Orthorhombic CsB3C5 from first principles

The starting structure is that of CsC8 (P6/mmm), with 3/8 of the C replaced by B in one ordered arrangement.

How was it computed?
The geometry is from PBEsol (VASP, 520 eV cutoff) under symmetry constraints. Values from the machine-learned potential SevenNet-l3i5 follow a separate relaxation.

Computing times, on virtual CPUs of a shared server
Method | k-points | One run
PBEsol (VASP) | 5×7×7 | not given
r2SCAN (Quantum ESPRESSO) | 5×7×7 | 12 min on 2 CPUs
SevenNet-l3i5 | n/a | under 1 s on 1 CPU
One run is the wall time to compute the 9-atom cell from scratch, at fixed geometry with those k-points, plus any analysis of its bands, orbitals and charges, which differs between methods.

The density of states is a broadened average over interpolated bands, and can be 20% or more from the value at the Fermi level itself. The formation energy's elemental references include diamond-cubic C.

Where are the atoms?
The crystal is orthorhombic (Amm2). Its primitive cell in JSON:
{"lattice_angstrom": [[6.0484, 0.0, 0.0], [0.0, -2.4545, -4.7687], [0.0, 2.4545, -4.7687]], "species": ["B", "B", "B", "C", "C", "C", "C", "C", "Cs"], "fractional": [[0.0, 0.1668, 0.6808], [0.0, 0.6808, 0.1668], [0.0, 0.3122, 0.3122], [0.0, 0.8162, 0.8162], [0.0, 0.334, 0.8331], [0.0, 0.8331, 0.334], [0.0, 0.158, 0.158], [0.0, 0.6637, 0.6637], [0.5, 0.0353, 0.0353]]}

What does the calculation predict?
Formation energy (eV/atom): PBEsol gives 0.144, SevenNet-l3i5 gives 0.070
Volume per atom (Å³): PBEsol gives 15.73, SevenNet-l3i5 gives 15.54
Bulk modulus (GPa): SevenNet-l3i5 gives 89
Density of states at E_F (states/eV per atom): PBEsol gives 0.18

It has no band gap in PBEsol, and the states at the Fermi level are mainly C p and B p.

What is known of its stability?
At 0 K, SevenNet-l3i5 finds no imaginary vibration in a supercell of 72 atoms. In PBEsol it is unstable against its elements.